Relaxed structures: SnPbSi2Ge4

Biaxial strain was applied to SnPbSi2Ge4 in the (001) plane. Positive strain is tensile. Indices refer to the conventional cell of the ordered crystal (Fmm2). The atoms and the rest of the lattice relaxed, so that the only stress is the imposed one.

SnPbSi2Ge4 (Fmm2), -1.5% biaxial strain in the (001) plane, relaxed in PBEsol (GPAW):
{"group": "Fmm2", "cell": {"a": 8.138, "b": 8.193, "c": 11.99}, "sites": [["Ge", "8b", 0.25, 0.25, 0.1273], ["Ge", "8d", 0.2454, 0, 0.5108], ["Pb", "4a", 0, 0, 0.8723], ["Si", "8c", 0, 0.2457, 0.2397], ["Sn", "4a", 0, 0, 0.3721]]}

SnPbSi2Ge4 (Fmm2), -3% biaxial strain in the (001) plane, relaxed in PBEsol (GPAW):
{"group": "Fmm2", "cell": {"a": 8.014, "b": 8.068, "c": 12.143}, "sites": [["Ge", "8b", 0.25, 0.25, 0.1273], ["Ge", "8d", 0.2452, 0, 0.0109], ["Pb", "4a", 0, 0, 0.3723], ["Si", "8c", 0, 0.2457, 0.7395], ["Sn", "4a", 0, 0, 0.8721]]}

SnPbSi2Ge4 (Fmm2), -4.5% biaxial strain in the (001) plane, relaxed in PBEsol (GPAW):
{"group": "Fmm2", "cell": {"a": 7.89, "b": 7.943, "c": 12.297}, "sites": [["Ge", "8b", 0.25, 0.25, 0.3726], ["Ge", "8d", 0.2451, 0, 0.989], ["Pb", "4a", 0, 0, 0.6277], ["Si", "8c", 0, 0.2456, 0.2606], ["Sn", "4a", 0, 0, 0.1279]]}

SnPbSi2Ge4 (Fmm2), -4.5% biaxial strain in the (001) plane, other dimensions held, relaxed in PBEsol (GPAW):
{"group": "Fmm2", "cell": {"a": 7.89, "b": 7.943, "c": 11.836}, "sites": [["Ge", "8b", 0.25, 0.25, 0.3727], ["Ge", "8d", 0.2453, 0, 0.9888], ["Pb", "4a", 0, 0, 0.6278], ["Si", "8c", 0, 0.2458, 0.2607], ["Sn", "4a", 0, 0, 0.1279]]}
